Relaxed structures: Ag3P11

Biaxial strain was applied to Ag3P11 in the (100) plane. Positive strain is tensile. The atoms and the rest of the lattice relaxed, so that the only stress is the imposed one.

Ag3P11 (Cm), -2% biaxial strain in the (100) plane, relaxed in r2SCAN (VASP) (doubtful: the result may have an error that comes from the set-up or the analysis):
{"group": "Cm", "cell": {"a": 13.044, "b": 7.423, "c": 6.493, "beta": 117.91}, "sites": [["Ag", "2a", 0.0065, 0, 0.005], ["Ag", "2a", 0.208, 0.5, 0.9818], ["Ag", "2a", 0.4049, 0, 0.1934], ["P", "2a", 0.007, 0.5, 0.9503], ["P", "2a", 0.1888, 0, 0.9548], ["P", "2a", 0.4164, 0.5, 0.2692], ["P", "4b", 0.1659, 0.2259, 0.7237], ["P", "4b", 0.2402, 0.1524, 0.4948], ["P", "4b", 0.4198, 0.2314, 0.7355], ["P", "4b", 0.4803, 0.2544, 0.4685]]}

Ag3P11 (Cm), -2% biaxial strain in the (100) plane, relaxed in PBEsol (GPAW) (doubtful: the result may have an error that comes from the set-up or the analysis):
{"group": "Cm", "cell": {"a": 12.959, "b": 7.386, "c": 6.391, "beta": 117.94}, "sites": [["Ag", "2a", 0.0095, 0, 0.0093], ["Ag", "2a", 0.2061, 0.5, 0.9773], ["Ag", "2a", 0.4033, 0, 0.1946], ["P", "2a", 0.0096, 0.5, 0.9594], ["P", "2a", 0.1889, 0, 0.9602], ["P", "2a", 0.4141, 0.5, 0.2622], ["P", "4b", 0.1667, 0.2282, 0.7239], ["P", "4b", 0.2398, 0.1532, 0.4862], ["P", "4b", 0.4205, 0.2342, 0.7414], ["P", "4b", 0.4793, 0.2528, 0.4667]]}

Ag3P11 (Cm), -1% biaxial strain in the (100) plane, relaxed in r2SCAN (VASP) (doubtful: the result may have an error that comes from the set-up or the analysis):
{"group": "Cm", "cell": {"a": 13.034, "b": 7.499, "c": 6.559, "beta": 118.43}, "sites": [["Ag", "2a", 0.0031, 0, 0.0002], ["Ag", "2a", 0.2081, 0.5, 0.9749], ["Ag", "2a", 0.4084, 0, 0.1961], ["P", "2a", 0.0078, 0.5, 0.9489], ["P", "2a", 0.1893, 0, 0.9556], ["P", "2a", 0.4168, 0.5, 0.2706], ["P", "4b", 0.1664, 0.224, 0.7262], ["P", "4b", 0.2389, 0.1508, 0.4968], ["P", "4b", 0.42, 0.2299, 0.7347], ["P", "4b", 0.4799, 0.2552, 0.4689]]}

Ag3P11 (Cm), -1% biaxial strain in the (100) plane, relaxed in PBEsol (GPAW) (doubtful: the result may have an error that comes from the set-up or the analysis):
{"group": "Cm", "cell": {"a": 12.946, "b": 7.462, "c": 6.456, "beta": 118.48}, "sites": [["Ag", "2a", 0.0059, 0, 0.0031], ["Ag", "2a", 0.2063, 0.5, 0.9713], ["Ag", "2a", 0.4067, 0, 0.1969], ["P", "2a", 0.0104, 0.5, 0.9577], ["P", "2a", 0.1894, 0, 0.9616], ["P", "2a", 0.4149, 0.5, 0.2633], ["P", "4b", 0.1673, 0.2263, 0.7272], ["P", "4b", 0.2383, 0.1517, 0.4889], ["P", "4b", 0.4207, 0.2326, 0.74], ["P", "4b", 0.4789, 0.2535, 0.4668]]}

Ag3P11 (Cm), +1% biaxial strain in the (100) plane, relaxed in r2SCAN (VASP) (doubtful: the result may have an error that comes from the set-up or the analysis):
{"group": "Cm", "cell": {"a": 13.018, "b": 7.65, "c": 6.691, "beta": 119.37}, "sites": [["Ag", "2a", 0.0031, 0, 0.0085], ["Ag", "2a", 0.0857, 0.5, 0.7994], ["Ag", "2a", 0.2914, 0, 0.0364], ["P", "2a", 0.0826, 0, 0.726], ["P", "2a", 0.3096, 0.5, 0.0441], ["P", "2a", 0.4906, 0, 0.0541], ["P", "4b", 0.021, 0.2433, 0.5303], ["P", "4b", 0.0797, 0.2729, 0.2667], ["P", "4b", 0.2633, 0.3522, 0.4993], ["P", "4b", 0.3325, 0.2794, 0.2697]]}

Ag3P11 (Cm), +1% biaxial strain in the (100) plane, relaxed in PBEsol (GPAW) (doubtful: the result may have an error that comes from the set-up or the analysis):
{"group": "Cm", "cell": {"a": 12.926, "b": 7.612, "c": 6.586, "beta": 119.48}, "sites": [["Ag", "2a", 0.0005, 0, 0.0078], ["Ag", "2a", 0.0872, 0.5, 0.799], ["Ag", "2a", 0.293, 0, 0.0386], ["P", "2a", 0.0833, 0, 0.7341], ["P", "2a", 0.3098, 0.5, 0.0371], ["P", "2a", 0.4883, 0, 0.0456], ["P", "4b", 0.0219, 0.2455, 0.533], ["P", "4b", 0.0791, 0.2702, 0.2625], ["P", "4b", 0.2645, 0.3514, 0.5063], ["P", "4b", 0.3316, 0.2768, 0.2673]]}

Ag3P11 (Cm), +2% biaxial strain in the (100) plane, relaxed in r2SCAN (VASP) (doubtful: the result may have an error that comes from the set-up or the analysis):
{"group": "Cm", "cell": {"a": 13.013, "b": 7.726, "c": 6.757, "beta": 119.8}, "sites": [["Ag", "2a", 0.0054, 0, 0.0118], ["Ag", "2a", 0.0833, 0.5, 0.7975], ["Ag", "2a", 0.2912, 0, 0.041], ["P", "2a", 0.0823, 0, 0.7243], ["P", "2a", 0.3092, 0.5, 0.0446], ["P", "2a", 0.49, 0, 0.0558], ["P", "4b", 0.0214, 0.2425, 0.5298], ["P", "4b", 0.0796, 0.2742, 0.2673], ["P", "4b", 0.2643, 0.3537, 0.4976], ["P", "4b", 0.3321, 0.2809, 0.2681]]}

Ag3P11 (Cm), +2% biaxial strain in the (100) plane, relaxed in PBEsol (GPAW) (doubtful: the result may have an error that comes from the set-up or the analysis):
{"group": "Cm", "cell": {"a": 12.919, "b": 7.688, "c": 6.652, "beta": 119.95}, "sites": [["Ag", "2a", 0.0028, 0, 0.012], ["Ag", "2a", 0.0846, 0.5, 0.7971], ["Ag", "2a", 0.2927, 0, 0.0425], ["P", "2a", 0.0825, 0, 0.7327], ["P", "2a", 0.3094, 0.5, 0.0372], ["P", "2a", 0.4877, 0, 0.0474], ["P", "4b", 0.0223, 0.2449, 0.5329], ["P", "4b", 0.079, 0.2715, 0.2635], ["P", "4b", 0.2658, 0.3529, 0.5042], ["P", "4b", 0.331, 0.2781, 0.265]]}

Ag3P11 (Cm), +2% biaxial strain in the (100) plane, other dimensions held, relaxed in r2SCAN (VASP) (doubtful: the result may have an error that comes from the set-up or the analysis):
{"group": "Cm", "cell": {"a": 13.087, "b": 7.726, "c": 6.758, "beta": 119.4}, "sites": [["Ag", "2a", 0.0047, 0, 0.0111], ["Ag", "2a", 0.0853, 0.5, 0.7995], ["Ag", "2a", 0.2911, 0, 0.0387], ["P", "2a", 0.0823, 0, 0.7246], ["P", "2a", 0.3099, 0.5, 0.0458], ["P", "2a", 0.4909, 0, 0.0569], ["P", "4b", 0.0209, 0.2424, 0.53], ["P", "4b", 0.0795, 0.2741, 0.2671], ["P", "4b", 0.2628, 0.3536, 0.4957], ["P", "4b", 0.3328, 0.2808, 0.2692]]}

Ag3P11 (Cm), +2% biaxial strain in the (100) plane, other dimensions held, relaxed in PBEsol (GPAW) (doubtful: the result may have an error that comes from the set-up or the analysis):
{"group": "Cm", "cell": {"a": 12.997, "b": 7.688, "c": 6.652, "beta": 119.49}, "sites": [["Ag", "2a", 0.002, 0, 0.011], ["Ag", "2a", 0.0867, 0.5, 0.7991], ["Ag", "2a", 0.2927, 0, 0.0408], ["P", "2a", 0.083, 0, 0.7335], ["P", "2a", 0.31, 0.5, 0.0383], ["P", "2a", 0.4886, 0, 0.0485], ["P", "4b", 0.0219, 0.2448, 0.5332], ["P", "4b", 0.0788, 0.2714, 0.2631], ["P", "4b", 0.2639, 0.3528, 0.5017], ["P", "4b", 0.332, 0.278, 0.2665]]}
